Computed properties of Fe2Co3PtNi2 (Pmmm)

The starting structure is that of Ni3Fe (Pm-3m), with 1/2 of the Ni replaced by Co and 1/6 of the Ni replaced by Pt in one ordered arrangement.

We optimised the atoms and lattice with plane-wave PBEsol in Quantum ESPRESSO, keeping the symmetry. We then ran all-electron LDA (FLEUR) on the result. For comparison we relaxed it with the machine-learned potential PET-OMat-S and r2SCAN (our DFT code).

Computing times, on virtual CPUs of a shared Intel Xeon (Granite Rapids) server
Method | k-points | One run
PBEsol (Quantum ESPRESSO) | 11×11×6 | 14 min on 16 CPUs
LDA (FLEUR) | 11×11×6 | not given
r2SCAN (our DFT code) | 11×11×6 | not given
r2SCAN (VASP) | 11×11×6 | not given
PET-OMat-S | n/a | under 1 s on 1 CPU
One run is the wall time to compute the 8-atom cell from scratch, at fixed geometry with those k-points, plus any analysis of its bands, orbitals and charges, which differs between methods.

The density of states is a broadened average over interpolated bands, and can be 20% or more from the value at the Fermi level itself. Bulk Fe2Co3PtNi2 was computed with parallel spins. At its relaxed geometry under PBEsol, one antiparallel start ends about 20 meV per magnetic atom higher, and no other order was tried.

The crystal is orthorhombic (Pmmm). Its primitive cell in extended XYZ format, in Å:
8
Lattice="3.5677 0 0 0 3.5537 0 0 0 7.0901" pbc="T T T"
Fe 0 0 5.227
Fe 0 0 1.863
Co 1.784 1.777 5.234
Co 1.784 1.777 1.856
Co 1.784 0 3.545
Ni 1.784 0 0
Ni 0 1.777 3.545
Pt 0 1.777 0

Property | Method and value
Formation energy (eV/atom) | PBEsol gives −0.080, PET-OMat-S gives −0.089, r2SCAN gives −0.141
Spin moment per atom (μB) | PBEsol gives 1.49, r2SCAN gives 1.63, LDA gives 1.42
Volume per atom (Å³) | PBEsol gives 11.24, PET-OMat-S gives 11.70, r2SCAN gives 11.62
Bulk modulus (GPa) | PET-OMat-S gives 180
Density of states at E_F (states/eV per atom) | PBEsol gives 0.76, r2SCAN gives 0.65, LDA gives 0.88

It has no band gap in PBEsol.

At 0 K, PET-OMat-S finds no imaginary vibration in a supercell of 32 atoms.